Monoclinic Sn3Si2Ge2C3 from first principles

Sn3Si2Ge2C3 was modelled from Sn3Si4C3 (Cm; itself made from Si by substitution) by replacing 50% of the Si by Ge in an ordered pattern.

How was it computed?
r2SCAN: meta-GGA DFT, gave the structure
HSE06: hybrid DFT, relaxed for itself
MACE-MPA-0: machine-learned potential, relaxed for itself

Computing times, on virtual CPUs of a shared AMD EPYC server
Method | k-points | One run
r2SCAN | 9×6×9 | 3.2 min on 1 CPU
r2SCAN+D3(BJ)-ATM | 9×6×9 | 1.9 min on 1 CPU
HSE06 | 9×6×9 | 86 s on 12 CPUs
MACE-MPA-0 | n/a | under 1 s on 1 CPU
One run is the wall time to compute the 10-atom cell from scratch, at fixed geometry with those k-points, plus any analysis of its bands, orbitals and charges, which differs between methods.

The formation energy's elemental references include diamond-cubic C. HSE06 tends to make a metal's bands too wide and its moments too large, so a GGA is often nearer to measurement. The density of states is a broadened average over interpolated bands, and can be 20% or more from the value at the Fermi level itself.

Where are the atoms?
data_Sn3Si2Ge2C3
_symmetry_space_group_name_H-M 'Cm'
_symmetry_Int_Tables_number 8
_cell_length_a 20.608
_cell_length_b 3.351
_cell_length_c 5.096
_cell_angle_alpha 90
_cell_angle_beta 103.5
_cell_angle_gamma 90
loop_
_atom_site_label
_atom_site_fract_x
_atom_site_fract_y
_atom_site_fract_z
C1 0.4914 0 0.7926
C2 0.9135 0 0.1457
C3 0.0775 0 0.3236
Si1 0.4168 0 0.9478
Si2 0.3207 0 0.592
Ge1 0.8286 0 0.2718
Ge2 0.5723 0 0.0969
Sn1 0.9951 0 0.5267
Sn2 0.6966 0 0.0124
Sn3 0.1875 0 0.5406

What does the calculation predict?
Property | Method and value
Formation energy (eV/atom) | r2SCAN gives 0.479, HSE06 gives 0.525, MACE-MPA-0 gives 0.421
Volume per atom (Å³) | r2SCAN gives 17.11, HSE06 gives 16.92, MACE-MPA-0 gives 17.46
Bulk modulus (GPa) | MACE-MPA-0 gives 82
Density of states within 0.4 eV of E_F (states/eV per atom) | r2SCAN gives 0.17, HSE06 gives 0.14

It has no band gap in r2SCAN. It has none in HSE06 either.

What is known of its stability?
At 0 K, r2SCAN finds no imaginary vibration at the zone centre, though MACE-MPA-0 finds it unstable, with imaginary vibration in a supercell of 80 atoms (down to 27i cm⁻¹). In r2SCAN it is unstable against its elements.